Orthorhombic ReTe2 from first principles

The starting structure is that of MoTe2 (P2_1/m), with Mo replaced by Re.

How was it computed?
The geometry is from PBE+D3(BJ) (VASP, 450 eV cutoff) under symmetry constraints. Single-point runs followed with r2SCAN+rVV10 (VASP).

Computing times, on virtual CPUs of a shared server
Method | k-points | One run
PBE+D3(BJ) (VASP) | 5×8×3 | 6.8 min on 1 CPU
r2SCAN+rVV10 (VASP) | 5×8×3 | 9 min on 4 CPUs
One run is the wall time to compute the 12-atom cell from scratch, at fixed geometry with those k-points, plus any analysis of its bands, orbitals and charges, which differs between methods.

A machine-learned potential finds that this structure, once disturbed, distorts and gains at least 66 meV per atom. The density of states is a broadened average over interpolated bands, and can be 20% or more from the value at the Fermi level itself.

What does the calculation predict?
Property | PBE+D3(BJ) | r2SCAN+rVV10
Formation energy (eV/atom) | 0.038 | n/a
Volume per atom (Å³) | 24.18 | n/a
Density of states within 0.4 eV of E_F (states/eV per atom) | 0.55 | 0.50

It has no band gap in PBE+D3(BJ), and the states at the Fermi level are mainly Re d. Local-orbital optB88-vdW in the program CP2K disagrees on the volume per atom, giving 26.99 Å³.

What is known of its stability?
In PBE+D3(BJ) it is unstable against its elements.

Where are the atoms?
{"space_group": "Pnma (No. 62)", "abc_angstrom": [5.955, 3.858, 12.627], "angles": [90, 90, 90], "sites": [["Te", "4c", 0.1013, 0.75, 0.156], ["Te", "4c", 0.0949, 0.25, 0.3984], ["Re", "4c", 0.1687, 0.25, 0.0093]]}